Relaxed structures: BaYPt2

Films of BaYPt2 with (110) faces were cut to different thicknesses. Each has the bulk's composition, and bare surfaces. Indices refer to the conventional cell of the ordered crystal (P4/mmm). The in-plane lattice was held at the bulk's, and all atoms relaxed.

BaYPt2 (P4/mmm), relaxed in PBEsol (VASP):
{"group": "P4/mmm", "cell": {"a": 3.552, "c": 7.42}, "sites": [["Ba", "1a", 0, 0, 0], ["Pt", "2h", 0.5, 0.5, 0.2974], ["Y", "1b", 0, 0, 0.5]]}

The (110) surface of BaYPt2 (P4/mmm), 5.0 Å film, relaxed in r2SCAN (VASP):
8
Lattice="7.5147 0 0 0 5.0953 0 0 0 15.5137" pbc="T T F"
Ba 0 2.548 6.251
Y 3.757 2.548 6.493
Pt 2.195 0 6.804
Pt 5.32 0 6.804
Pt 2.195 2.548 8.71
Pt 5.32 2.548 8.71
Y 3.757 0 9.02
Ba 0 0 9.262

The (110) surface of BaYPt2 (P4/mmm), 5.0 Å film, relaxed in PBEsol (VASP):
8
Lattice="7.4202 0 0 0 5.023 0 0 0 15.5137" pbc="T T F"
Ba 0 2.511 6.269
Y 3.71 2.511 6.473
Pt 2.156 0 6.848
Pt 5.265 0 6.848
Pt 2.156 2.511 8.666
Pt 5.265 2.511 8.666
Y 3.71 0 9.04
Ba 0 0 9.245

The (110) surface of BaYPt2 (P4/mmm), 7.5 Å film, relaxed in r2SCAN (VASP):
12
Lattice="7.5147 0 0 0 5.0953 0 0 0 18.0274" pbc="T T F"
Ba 0 2.548 6.082
Pt 2.253 0 6.611
Pt 5.261 0 6.611
Y 3.757 2.548 6.637
Ba 0 0 9.014
Y 3.757 0 9.014
Pt 2.19 2.548 9.014
Pt 5.325 2.548 9.014
Pt 2.253 0 11.416
Pt 5.261 0 11.416
Y 3.757 2.548 11.39
Ba 0 2.548 11.945

The (110) surface of BaYPt2 (P4/mmm), 7.5 Å film, relaxed in PBEsol (VASP):
12
Lattice="7.4202 0 0 0 5.023 0 0 0 18.0274" pbc="T T F"
Ba 0 2.511 6.147
Y 3.71 2.511 6.649
Pt 2.207 0 6.656
Pt 5.214 0 6.656
Ba 0 0 9.014
Y 3.71 0 9.014
Pt 2.152 2.511 9.014
Pt 5.268 2.511 9.014
Pt 2.207 0 11.372
Pt 5.214 0 11.372
Y 3.71 2.511 11.378
Ba 0 2.511 11.88

The (110) surface of BaYPt2 (P4/mmm), 10.1 Å film, relaxed in r2SCAN (VASP):
16
Lattice="7.5147 0 0 0 5.0953 0 0 0 20.5411" pbc="T T F"
Ba 0 2.548 6.061
Y 3.757 2.548 6.577
Pt 2.257 0 6.664
Pt 5.258 0 6.664
Ba 0 0 8.934
Pt 2.205 2.548 8.89
Pt 5.31 2.548 8.89
Y 3.757 0 9.071
Y 3.757 2.548 11.47
Ba 0 2.548 11.607
Pt 2.205 0 11.651
Pt 5.31 0 11.651
Pt 2.257 2.548 13.877
Pt 5.258 2.548 13.877
Y 3.757 0 13.964
Ba 0 0 14.48

The (110) surface of BaYPt2 (P4/mmm), 10.1 Å film, relaxed in PBEsol (VASP):
16
Lattice="7.4202 0 0 0 5.023 0 0 0 20.5411" pbc="T T F"
Ba 0 2.511 6.149
Y 3.71 2.511 6.588
Pt 2.213 0 6.736
Pt 5.207 0 6.736
Pt 2.166 2.511 8.88
Pt 5.255 2.511 8.88
Ba 0 0 8.98
Y 3.71 0 9.098
Y 3.71 2.511 11.443
Ba 0 2.511 11.561
Pt 2.166 0 11.661
Pt 5.255 0 11.661
Pt 2.213 2.511 13.805
Pt 5.207 2.511 13.805
Y 3.71 0 13.954
Ba 0 0 14.392
